Relaxed structures: Ca6AgGa5

One point defect at a time was put into Ca6AgGa5: Ca vacancy (next to 2 Ag and 6 Ga); Ca interstitial. The perfect cell has 36 atoms. Its lattice was held, and the atoms relaxed.

Ca6AgGa5 (Cmmm), relaxed in r2SCAN:
{"group": "Cmmm", "cell": {"a": 5.194, "b": 15.586, "c": 7.24}, "sites": [["Ag", "2b", 0, 0.5, 0], ["Ca", "4k", 0, 0, 0.2512], ["Ca", "8n", 0, 0.3334, 0.2511], ["Ga", "2c", 0, 0.5, 0.5], ["Ga", "4i", 0, 0.1678, 0], ["Ga", "4j", 0, 0.1671, 0.5]]}

Ca6AgGa5 (Cmmm), relaxed in r2SCAN+rVV10:
{"group": "Cmmm", "cell": {"a": 5.167, "b": 15.505, "c": 7.206}, "sites": [["Ag", "2b", 0, 0.5, 0], ["Ca", "4k", 0, 0, 0.2511], ["Ca", "8n", 0, 0.3335, 0.251], ["Ga", "2c", 0, 0.5, 0.5], ["Ga", "4i", 0, 0.1678, 0], ["Ga", "4j", 0, 0.1671, 0.5]]}

A neutral Ca vacancy (next to 2 Ag and 6 Ga) in Ca6AgGa5 (Cmmm), 36-atom cell, relaxed in r2SCAN:
35
Lattice="5.1935 0 -7.2395 -7.7903 -7.7928 0 -7.7903 7.7928 0" pbc="T T T"
Ga -2.59 -5.28 -7.207
Ga -5.242 -2.69 -7.152
Ga -5.242 2.69 -7.152
Ga -2.59 5.28 -7.207
Ag -8.132 0 -6.981
Ag -2.651 0 -7.017
Ag -10.827 0 -5.978
Ca -5.23 -5.3 -5.501
Ca -5.23 5.3 -5.501
Ca -2.654 -2.695 -5.396
Ca -7.823 -2.629 -5.438
Ca -0.012 0 -5.448
Ca -7.823 2.629 -5.438
Ca -2.654 2.695 -5.396
Ca -5.349 0 -5.341
Ga -8.449 0 -3.957
Ga -10.433 -2.029 -3.915
Ga -10.433 2.029 -3.915
Ga -12.537 0 -3.777
Ga -5.282 -2.673 -3.691
Ga -0.008 -2.611 -3.696
Ga -2.657 0 -3.726
Ga -0.008 2.611 -3.696
Ga -5.282 2.673 -3.691
Ca 0.023 0 -1.96
Ca -5.179 -5.245 -1.886
Ca -7.906 -2.599 -1.855
Ca -2.655 -2.626 -1.913
Ca -5.357 0 -1.906
Ca -7.906 2.599 -1.855
Ca -2.655 2.626 -1.913
Ca -5.179 5.245 -1.886
Ca -10.463 0 -1.541
Ga -5.275 -2.639 -0.026
Ga -5.275 2.639 -0.026

A neutral Ca vacancy (next to 2 Ag and 6 Ga) in Ca6AgGa5 (Cmmm), 36-atom cell, relaxed in PBEsol:
35
Lattice="5.1063 0 -7.2526 -7.6594 -7.6675 0 -7.6594 7.6675 0" pbc="T T T"
Ga -5.179 -2.663 -7.178
Ga -5.179 2.663 -7.178
Ag -7.933 0 -7.074
Ag -2.593 0 -7.063
Ag -10.497 0 -5.875
Ca -5.125 -5.248 -5.544
Ca -7.727 -2.563 -5.453
Ca -0.014 0 -5.453
Ca -7.727 2.563 -5.453
Ca -5.125 5.248 -5.544
Ca -2.618 -2.634 -5.415
Ca -5.252 0 -5.36
Ca -2.618 2.634 -5.415
Ga -8.257 0 -3.898
Ga -10.27 -2.067 -3.841
Ga -12.364 0 -3.772
Ga -10.27 2.067 -3.841
Ga -5.216 -2.653 -3.703
Ga 0.003 -2.579 -3.696
Ga -2.612 0 -3.73
Ga 0.003 2.579 -3.696
Ga -5.216 2.653 -3.703
Ca -5.107 -5.173 -1.889
Ca -2.62 -2.605 -1.944
Ca -7.774 -2.543 -1.85
Ca -5.251 0 -1.91
Ca -0.021 0 -1.923
Ca -7.774 2.543 -1.85
Ca -2.62 2.605 -1.944
Ca -5.107 5.173 -1.889
Ca -10.29 0 -1.542
Ga -7.654 -5.161 -0.013
Ga -5.191 -2.632 -0.042
Ga -5.191 2.632 -0.042
Ga -7.654 5.161 -0.013

A neutral Ca vacancy (next to 2 Ag and 6 Ga) in Ca6AgGa5 (Cmmm), 36-atom cell, relaxed in r2SCAN+rVV10:
35
Lattice="5.1668 0 -7.2061 -7.7503 -7.7523 0 -7.7503 7.7523 0" pbc="T T T"
Ga -2.576 -5.243 -7.185
Ga -2.576 5.243 -7.185
Ga -5.219 -2.676 -7.116
Ga -5.219 2.676 -7.116
Ag -8.078 0 -6.964
Ag -2.637 0 -6.979
Ag -10.743 0 -5.934
Ca -5.2 -5.284 -5.486
Ca -5.2 5.284 -5.486
Ca -2.641 -2.68 -5.369
Ca -7.791 -2.609 -5.414
Ca -0.006 0 -5.423
Ca -7.791 2.609 -5.414
Ca -2.641 2.68 -5.369
Ca -5.324 0 -5.316
Ga -10.383 -2.034 -3.879
Ga -8.399 0 -3.926
Ga -10.383 2.034 -3.879
Ga -12.479 0 -3.755
Ga -5.26 -2.667 -3.679
Ga -0.004 -2.602 -3.679
Ga -2.643 0 -3.715
Ga -0.004 2.602 -3.679
Ga -5.26 2.667 -3.679
Ca -5.153 -5.22 -1.877
Ca -2.643 -2.616 -1.909
Ca -5.327 0 -1.9
Ca 0.014 0 -1.946
Ca -2.643 2.616 -1.909
Ca -5.153 5.22 -1.877
Ca -7.866 -2.577 -1.846
Ca -7.866 2.577 -1.846
Ca -10.41 0 -1.53
Ga -5.251 -2.63 -0.027
Ga -5.251 2.63 -0.027

A neutral Ca interstitial in Ca6AgGa5 (Cmmm), 36-atom cell, relaxed in r2SCAN:
37
Lattice="5.1935 0 -7.2395 -7.7903 -7.7928 0 -7.7903 7.7928 0" pbc="T T T"
Ga -0.072 -2.918 -7.172
Ag -7.819 -0.172 -7.153
Ag -2.722 -0.192 -7.152
Ca -2.527 5.13 -7.215
Ga -4.927 -2.57 -7.114
Ga 2.985 -0.603 -6.608
Ca -5.01 -5.318 -5.602
Ca -7.489 -2.752 -5.451
Ca 0.052 -0.155 -5.47
Ca -5.206 -0.039 -5.376
Ca -2.439 2.382 -5.379
Ca -2.471 -2.606 -5.256
Ca -10.207 0.292 -5.328
Ca -7.66 2.465 -5.317
Ca -5.281 4.734 -5.142
Ga -10.149 -2.448 -3.99
Ga -7.489 -5.229 -3.759
Ga -5.101 7.637 -3.85
Ga -5.092 -2.894 -3.691
Ga -7.861 -0.271 -3.74
Ga -2.75 0.071 -3.504
Ga -10.293 2.726 -3.401
Ga -7.812 5.112 -3.268
Ga -4.847 2.232 -3.231
Ca -2.172 3.034 -2.01
Ca -7.685 -2.674 -1.858
Ca -5.556 -0.438 -1.872
Ca -0.064 0.162 -1.87
Ca -7.689 2.301 -1.918
Ca -4.883 5.16 -1.9
Ca -5.08 -5.411 -1.841
Ca -10.35 -0.11 -1.826
Ca -2.782 -2.497 -1.697
Ag -3.394 0.86 -0.936
Ga -10.231 2.59 -0.139
Ga -5.191 2.613 -0.138
Ga -7.496 -5.035 0

A neutral Ca interstitial in Ca6AgGa5 (Cmmm), 36-atom cell, relaxed in PBEsol:
37
Lattice="5.1063 0 -7.2526 -7.6594 -7.6675 0 -7.6594 7.6675 0" pbc="T T T"
Ga -2.286 -4.969 -7.215
Ga 0.012 -2.87 -7.18
Ag -2.679 -0.199 -7.201
Ag -7.682 -0.127 -7.192
Ca -2.457 5.054 -7.212
Ga -4.819 -2.549 -7.143
Ga 2.91 -0.612 -6.659
Ca -4.931 -5.234 -5.62
Ca 0.038 -0.151 -5.487
Ca -7.356 -2.673 -5.443
Ca -5.117 -0.053 -5.4
Ca -2.441 2.332 -5.393
Ca -2.395 -2.56 -5.287
Ca -10.053 0.251 -5.334
Ca -7.528 2.424 -5.306
Ca -5.168 4.678 -5.122
Ga -9.987 -2.417 -3.967
Ga -7.383 -5.175 -3.836
Ga -5.055 7.526 -3.817
Ga -4.964 -2.837 -3.712
Ga -7.727 -0.242 -3.714
Ga -2.692 0.046 -3.502
Ga -10.152 2.663 -3.473
Ga -4.789 2.194 -3.275
Ga -7.653 5.058 -3.276
Ca -2.11 2.977 -2.045
Ca -5.024 -5.303 -1.853
Ca -7.519 -2.657 -1.864
Ca -5.448 -0.443 -1.882
Ca -0.066 0.161 -1.864
Ca -7.584 2.287 -1.896
Ca -4.796 5.056 -1.873
Ca -10.192 -0.097 -1.827
Ca -2.69 -2.488 -1.727
Ag -3.36 0.895 -0.937
Ga -10.105 2.553 -0.099
Ga -5.133 2.587 -0.043

A neutral Ca interstitial in Ca6AgGa5 (Cmmm), 36-atom cell, relaxed in r2SCAN+rVV10:
37
Lattice="5.1668 0 -7.2061 -7.7503 -7.7523 0 -7.7503 7.7523 0" pbc="T T T"
Ga -2.292 -5.017 -7.2
Ca -2.504 5.1 -7.183
Ga -0.052 -2.898 -7.132
Ga -4.899 -2.555 -7.08
Ag -7.774 -0.16 -7.119
Ag -2.711 -0.189 -7.121
Ga 2.962 -0.605 -6.584
Ca -4.988 -5.292 -5.58
Ca -7.449 -2.736 -5.428
Ca 0.045 -0.149 -5.446
Ca -2.434 2.372 -5.353
Ca -5.179 -0.038 -5.348
Ca -10.162 0.284 -5.307
Ca -7.615 2.451 -5.283
Ca -2.451 -2.593 -5.24
Ca -5.244 4.71 -5.109
Ga -10.094 -2.433 -3.966
Ga -5.084 7.602 -3.823
Ga -7.454 -5.206 -3.747
Ga -5.055 -2.877 -3.678
Ga -7.827 -0.27 -3.721
Ga -2.725 0.059 -3.492
Ga -10.252 2.708 -3.402
Ga -7.766 5.093 -3.26
Ga -4.831 2.226 -3.215
Ca -2.155 3.02 -2.002
Ca -5.528 -0.439 -1.862
Ca -0.063 0.16 -1.857
Ca -7.662 2.289 -1.907
Ca -4.854 5.136 -1.885
Ca -5.06 -5.382 -1.831
Ca -7.637 -2.663 -1.847
Ca -10.304 -0.108 -1.815
Ca -2.757 -2.491 -1.692
Ag -3.376 0.862 -0.942
Ga -10.187 2.573 -0.131
Ga -5.172 2.598 -0.134
